Relaxed structures: LaYMn2Al6

In LaYMn2Al6, every Y atom was replaced by Ce or Lu. Each began in the structure of LaYMn2Al6, and the atoms and the lattice relaxed within its symmetry.

LaYMn2Al6 (Fm-3m), relaxed in PBEsol (GPAW):
{"group": "Fm-3m", "cell": {"a": 9.104}, "sites": [["Al", "24d", 0, 0.25, 0.25], ["La", "4b", 0, 0, 0.5], ["Mn", "8c", 0.25, 0.25, 0.25], ["Y", "4a", 0, 0, 0]]}

LaYMn2Al6 (Fm-3m), relaxed in LDA (VASP):
{"group": "Fm-3m", "cell": {"a": 9.018}, "sites": [["Al", "24d", 0, 0.25, 0.25], ["La", "4b", 0, 0, 0.5], ["Mn", "8c", 0.25, 0.25, 0.25], ["Y", "4a", 0, 0, 0]]}

LaYMn2Al6 (Fm-3m), relaxed in mBEEF (VASP):
{"group": "Fm-3m", "cell": {"a": 9.064}, "sites": [["Al", "24d", 0, 0.25, 0.25], ["La", "4b", 0, 0, 0.5], ["Mn", "8c", 0.25, 0.25, 0.25], ["Y", "4a", 0, 0, 0]]}

LaLuMn2Al6 (Fm-3m), unstable to distortion according to a learned potential, relaxed in LDA (VASP):
{"group": "Fm-3m", "cell": {"a": 8.985}, "sites": [["Al", "24d", 0, 0.25, 0.25], ["La", "4b", 0, 0, 0.5], ["Lu", "4a", 0, 0, 0], ["Mn", "8c", 0.25, 0.25, 0.25]]}

LaLuMn2Al6 (Fm-3m), unstable to distortion according to a learned potential, relaxed in r2SCAN (VASP):
{"group": "Fm-3m", "cell": {"a": 9.087}, "sites": [["Al", "24d", 0, 0.25, 0.25], ["La", "4b", 0, 0, 0.5], ["Lu", "4a", 0, 0, 0], ["Mn", "8c", 0.25, 0.25, 0.25]]}

LaLuMn2Al6 (Fm-3m), unstable to distortion according to a learned potential, relaxed in mBEEF (VASP):
{"group": "Fm-3m", "cell": {"a": 9.021}, "sites": [["Al", "24d", 0, 0.25, 0.25], ["La", "4b", 0, 0, 0.5], ["Lu", "4a", 0, 0, 0], ["Mn", "8c", 0.25, 0.25, 0.25]]}
